Relaxed structures: Ta2NbC3

In Ta2NbC3, every Ta atom was replaced by Al, Zr or W. Each began in the structure of Ta2NbC3, and the atoms and the lattice relaxed within its symmetry.

Zr2NbC3 (Immm), held on the lattice of Ta2NbC3, relaxed in PBE (VASP):
{"group": "Immm", "cell": {"a": 3.168, "b": 4.48, "c": 9.506}, "sites": [["C", "2d", 0, 0.5, 0], ["C", "4j", 0, 0.5, 0.3387], ["Nb", "2a", 0, 0, 0], ["Zr", "4i", 0, 0, 0.3328]]}
